Relaxed structures: MgHgS2

In MgHgS2, every Mg atom was replaced by Be or Sn. Each began in the structure of MgHgS2, and the atoms and the lattice relaxed within its symmetry.

MgHgS2 (Cm), relaxed in LDA (Quantum ESPRESSO):
{"group": "Cm", "cell": {"a": 7.028, "b": 3.731, "c": 6.939, "beta": 113.19}, "sites": [["Hg", "2a", 0.0115, 0, 0.5074], ["Mg", "2a", 0.0009, 0, 0.0007], ["S", "2a", 0.2483, 0.5, 0.1637], ["S", "2a", 0.3716, 0, 0.7272]]}

MgHgS2 (Cm), relaxed in optB88-vdW (SIESTA):
{"group": "Cm", "cell": {"a": 7.193, "b": 3.824, "c": 7.193, "beta": 113.04}, "sites": [["Hg", "2a", 0.007, 0, 0.509], ["Mg", "2a", 0.0026, 0, 0.0011], ["S", "2a", 0.2504, 0.5, 0.1608], ["S", "2a", 0.3722, 0, 0.7281]]}

SnHgS2 (R3m), relaxed in LDA (Quantum ESPRESSO):
{"group": "R3m", "cell": {"a": 3.949, "c": 21.779}, "sites": [["Hg", "3a", 0, 0, 0.1409], ["S", "3a", 0, 0, 0.2543], ["S", "3a", 0, 0, 0.753], ["Sn", "3a", 0, 0, 0.9862]]}

SnHgS2 (R3m), relaxed in optB88-vdW (SIESTA):
{"group": "R3m", "cell": {"a": 4.112, "c": 22.426}, "sites": [["Hg", "3a", 0, 0, 0.8604], ["S", "3a", 0, 0, 0.2465], ["S", "3a", 0, 0, 0.7454], ["Sn", "3a", 0, 0, 0.0154]]}
